Relaxed structures: VRu2IrO8

In VRu2IrO8 at 10 GPa, every Ru atom was replaced by Mo or Hf. Each began in the structure of VRu2IrO8, and the atoms and the lattice relaxed at 10 GPa within its symmetry.

VMo2IrO8 (Imm2), at 10 GPa, relaxed in r2SCAN:
{"group": "Imm2", "cell": {"a": 6.618, "b": 6.662, "c": 5.575}, "sites": [["Ir", "2b", 0, 0.5, 0.7603], ["Mo", "2a", 0, 0, 0.5078], ["Mo", "2b", 0, 0.5, 0.2154], ["O", "4c", 0.196, 0, 0.2536], ["O", "4c", 0.2187, 0, 0.7646], ["O", "4d", 0, 0.2764, 0.0007], ["O", "4d", 0, 0.2968, 0.5039], ["V", "2a", 0, 0, 0.9708]]}

VMo2IrO8 (Imm2), at 10 GPa, relaxed in PBEsol:
{"group": "Imm2", "cell": {"a": 6.602, "b": 6.651, "c": 5.541}, "sites": [["Ir", "2b", 0, 0.5, 0.7597], ["Mo", "2a", 0, 0, 0.5081], ["Mo", "2b", 0, 0.5, 0.2162], ["O", "4c", 0.1974, 0, 0.2532], ["O", "4c", 0.2179, 0, 0.7652], ["O", "4d", 0, 0.2762, 0.9999], ["O", "4d", 0, 0.2966, 0.5031], ["V", "2a", 0, 0, 0.973]]}

VHf2IrO8 (Imm2), at 10 GPa, relaxed in r2SCAN (doubtful):
{"group": "Imm2", "cell": {"a": 6.541, "b": 6.608, "c": 6.066}, "sites": [["Hf", "2a", 0, 0, 0.5149], ["Hf", "2b", 0, 0.5, 0.2406], ["Ir", "2b", 0, 0.5, 0.7504], ["O", "4c", 0.1919, 0, 0.7692], ["O", "4c", 0.1966, 0, 0.2272], ["O", "4d", 0, 0.2853, 0.9919], ["O", "4d", 0, 0.303, 0.5008], ["V", "2a", 0, 0, 0.0161]]}

VHf2IrO8 (Imm2), at 10 GPa, relaxed in PBEsol:
{"group": "Imm2", "cell": {"a": 6.527, "b": 6.611, "c": 6.016}, "sites": [["Hf", "2a", 0, 0, 0.5128], ["Hf", "2b", 0, 0.5, 0.2383], ["Ir", "2b", 0, 0.5, 0.7524], ["O", "4c", 0.1926, 0, 0.7692], ["O", "4c", 0.1985, 0, 0.2281], ["O", "4d", 0, 0.2841, 0.9907], ["O", "4d", 0, 0.3036, 0.5031], ["V", "2a", 0, 0, 0.0143]]}
